Computed properties of Ga5AlPSb5 (P3m1)

Ga5AlPSb5 was modelled from Ga5AlPAs5 (P3m1; itself made from GaAs by substitution) by replacing As by Sb.

How was it computed?
We optimised the atoms and lattice with plane-wave r2SCAN in our DFT code, keeping the symmetry. For comparison we relaxed it with PBEsol (our DFT code).

Computing times, on virtual CPUs of a shared AMD EPYC server
Method | k-points | One run
r2SCAN (our DFT code) | 7×7×1 | 52 s on 1 CPU
PBEsol (our DFT code) | 7×7×1 | 29 s on 1 CPU
HLE17 (VASP) | 7×7×1 | not given
r2SCAN+SOC (our DFT code) | 7×7×1 | 77 s on 2 CPUs
HSE06 (our DFT code) | 7×7×1 | 66 s on 4 CPUs
HISS+SOC (our DFT code) | 4×4×1 | 2.7 min on 6 CPUs
One run is the wall time to compute the 12-atom cell from scratch, at fixed geometry with those k-points, plus any analysis of its bands, orbitals and charges, which differs between methods.

The formation energy's elemental references include orthorhombic P. For the thermal conductivity, force constants were fitted to randomly displaced supercells, with k-meshes of their own, for the phonons' Boltzmann equation with three-phonon, four-phonon and isotope scattering. The crystal is perfect, ordered and at its 0 K volume, and conduction and scattering by electrons are left out. With r2SCAN or PBEsol, half of about 90 measured crystals came within a fifth and nine in ten within a factor of 2, not counting the softest and most anharmonic, for which no value is given. Where a gap was too narrow for Born charges, long-range dipole forces are left out, which in tests changed a value by up to about 10%. A random alloy can conduct several times less than an ordered one, and tens of times less if its masses differ widely. A learned potential lacks long-range dipole forces, and is typically 10 to 25% from DFT.

Where are the atoms?
{"space_group": "P3m1 (No. 156)", "abc_angstrom": [4.253, 4.253, 21.056], "angles": [90, 90, 120], "sites": [["Al", "1b", 0.3333, 0.6667, 0.5021], ["P", "1b", 0.3333, 0.6667, 0.9578], ["Ga", "1a", 0, 0, 0.3308], ["Ga", "1b", 0.3333, 0.6667, 0.1603], ["Ga", "1a", 0, 0, 0.674], ["Ga", "1a", 0, 0, 0.9894], ["Ga", "1b", 0.3333, 0.6667, 0.8447], ["Sb", "1a", 0, 0, 0.1164], ["Sb", "1b", 0.3333, 0.6667, 0.2866], ["Sb", "1a", 0, 0, 0.457], ["Sb", "1b", 0.3333, 0.6667, 0.6292], ["Sb", "1a", 0, 0, 0.7997]]}

What does the calculation predict?
Property | r2SCAN | PBEsol
Formation energy (eV/atom) | −0.226 | −0.113
Volume per atom (Å³) | 27.49 | 27.18
Mean lattice thermal conductivity at 300 K (W/(m K)) | 17.3 | 13.8
Bulk modulus (GPa) | n/a | 55

It has no band gap in r2SCAN. It has none in HSE06 either.

What is known of its stability?
At 0 K, r2SCAN finds no imaginary vibration at the zone centre.